Relaxed structures: SrPt4As6

In SrPt4As6, every As atom was replaced by Sb or Bi. Each began in the structure of SrPt4As6, and the atoms and the lattice relaxed within its symmetry.

SrPt4As6 (C2/c), relaxed in r2SCAN (VASP):
{"group": "C2/c", "cell": {"a": 8.639, "b": 8.376, "c": 12.043, "beta": 90.9}, "sites": [["As", "8f", 0.1158, 0.4811, 0.6917], ["As", "8f", 0.131, 0.2462, 0.9455], ["As", "8f", 0.2484, 0.371, 0.4436], ["Pt", "4a", 0, 0, 0], ["Pt", "4b", 0, 0.5, 0], ["Pt", "8f", 0.2151, 0.2096, 0.7504], ["Sr", "4e", 0, 0.095, 0.25]]}

SrPt4As6 (C2/c), relaxed in PBEsol (VASP):
{"group": "C2/c", "cell": {"a": 8.591, "b": 8.342, "c": 11.981, "beta": 91.03}, "sites": [["As", "8f", 0.1171, 0.4803, 0.6914], ["As", "8f", 0.1297, 0.2465, 0.945], ["As", "8f", 0.2486, 0.3725, 0.4436], ["Pt", "4a", 0, 0, 0], ["Pt", "4b", 0, 0.5, 0], ["Pt", "8f", 0.2128, 0.2083, 0.7503], ["Sr", "4e", 0, 0.0984, 0.25]]}

SrPt4Sb6 (C2/c), relaxed in PBEsol (VASP):
{"group": "C2/c", "cell": {"a": 9.214, "b": 8.914, "c": 12.905, "beta": 91.58}, "sites": [["Pt", "4a", 0, 0, 0], ["Pt", "4b", 0, 0.5, 0], ["Pt", "8f", 0.2152, 0.2128, 0.7502], ["Sb", "8f", 0.1213, 0.2457, 0.9394], ["Sb", "8f", 0.1251, 0.4831, 0.6878], ["Sb", "8f", 0.2476, 0.3808, 0.439], ["Sr", "4e", 0, 0.0902, 0.25]]}

SrPt4Bi6 (C2/c), relaxed in PBEsol (VASP):
{"group": "C2/c", "cell": {"a": 9.513, "b": 9.25, "c": 13.399, "beta": 91.68}, "sites": [["Bi", "8f", 0.1175, 0.2457, 0.9366], ["Bi", "8f", 0.1291, 0.4856, 0.6862], ["Bi", "8f", 0.2481, 0.3844, 0.4371], ["Pt", "4a", 0, 0, 0], ["Pt", "4b", 0, 0.5, 0], ["Pt", "8f", 0.2163, 0.2171, 0.7498], ["Sr", "4e", 0, 0.0862, 0.25]]}
